Relaxed structures: Mg3Bi2

In Mg3Bi2, every Mg atom was replaced by Ca or Cu. Each began in the structure of Mg3Bi2, and the atoms and the lattice relaxed within its symmetry.

Mg3Bi2 (P-3m1), relaxed in PBEsol (VASP):
{"group": "P-3m1", "cell": {"a": 4.655, "c": 7.333}, "sites": [["Bi", "2d", "1/3", "2/3", 0.2187], ["Mg", "1a", 0, 0, 0], ["Mg", "2d", "1/3", "2/3", 0.6283]]}

Mg3Bi2 (P-3m1), relaxed in LDA (SIESTA):
{"group": "P-3m1", "cell": {"a": 4.635, "c": 7.324}, "sites": [["Bi", "2d", "1/3", "2/3", 0.2191], ["Mg", "1a", 0, 0, 0], ["Mg", "2d", "1/3", "2/3", 0.6282]]}

Ca3Bi2 (P-3m1), relaxed in PBE (GPAW) (doubtful: it relaxed to a cell whose proportions differ from the given one's by over 8%):
{"group": "P-3m1", "cell": {"a": 5.267, "c": 7.502}, "sites": [["Bi", "2d", "1/3", "2/3", 0.2182], ["Ca", "1a", 0, 0, 0], ["Ca", "2d", "1/3", "2/3", 0.6629]]}

Ca3Bi2 (P-3m1), relaxed in LDA (SIESTA):
{"group": "P-3m1", "cell": {"a": 5.219, "c": 6.925}, "sites": [["Bi", "2d", "1/3", "2/3", 0.2142], ["Ca", "1a", 0, 0, 0], ["Ca", "2d", "1/3", "2/3", 0.6772]]}

Cu3Bi2 (P-3m1), relaxed in PBEsol (VASP):
{"group": "P-3m1", "cell": {"a": 3.729, "c": 8.17}, "sites": [["Bi", "2d", "1/3", "2/3", 0.218], ["Cu", "1a", 0, 0, 0], ["Cu", "2d", "1/3", "2/3", 0.5693]]}

Cu3Bi2 (P-3m1), relaxed in PBE (GPAW):
{"group": "P-3m1", "cell": {"a": 3.834, "c": 8.219}, "sites": [["Bi", "2d", "1/3", "2/3", 0.218], ["Cu", "1a", 0, 0, 0], ["Cu", "2d", "1/3", "2/3", 0.5698]]}
